IrIn2Sn2 (P4/nbm)

This crystal was modelled from IrSn4 (Ccce) by making a 2 + 2 superlattice of Sn and In (010) planes.

Method
Structure relaxed by PBEsol in the program GPAW. Relaxed separately: the machine-learned potential PET-MAD-S 1.6 and r2SCAN (VASP).

Computing times, on virtual CPUs of a shared Intel Xeon server
Method | k-points | One run
PBEsol (GPAW) | 5×5×3 | 4.9 min on 8 CPUs
r2SCAN (VASP) | 5×5×3 | not given
PET-MAD-S 1.6 | n/a | under 1 s on 1 CPU
One run is the wall time to compute the 20-atom cell from scratch, at fixed geometry with those k-points, plus any analysis of its bands, orbitals and charges, which differs between methods.

The density of states is a broadened average over interpolated bands, and can be 20% or more from the value at the Fermi level itself.

Properties
Formation energy (eV/atom): PBEsol gives −0.150, PET-MAD-S 1.6 gives −0.174, r2SCAN gives −0.163
Volume per atom (Å³): PBEsol gives 23.20, PET-MAD-S 1.6 gives 23.71, r2SCAN gives 23.96
Density of states within 0.4 eV of E_F (states/eV per atom): PBEsol gives 0.46, r2SCAN gives 0.43

It has no band gap in PBEsol. mBEEF in the program VASP has no result, as its relaxation didn't settle in 14 steps.

Stability
At 0 K, PET-MAD-S 1.6 finds a vibration that is very soft or unstable.

Structure
The crystal is tetragonal (P4/nbm). Its primitive cell in POSCAR format:
IrIn2Sn2
1.0
6.2413 0 0
0 6.2409 0
0 0 11.9144
In Sn Ir
8 8 4
Direct
0.7502 0.7503 0.367
0.7498 0.7497 0.633
0.7502 0.2497 0.633
0.7498 0.2503 0.367
0.2498 0.7503 0.633
0.2502 0.7497 0.367
0.2498 0.2497 0.367
0.2502 0.2503 0.633
0.8189 0.1811 0.8744
0.6811 0.3189 0.1256
0.8189 0.8189 0.1256
0.6811 0.6811 0.8744
0.1811 0.1811 0.1256
0.3189 0.3189 0.8744
0.1811 0.8189 0.8744
0.3189 0.6811 0.1256
0.5 0 0
0.5 0.5 0.5
0 0.5 0
0 0 0.5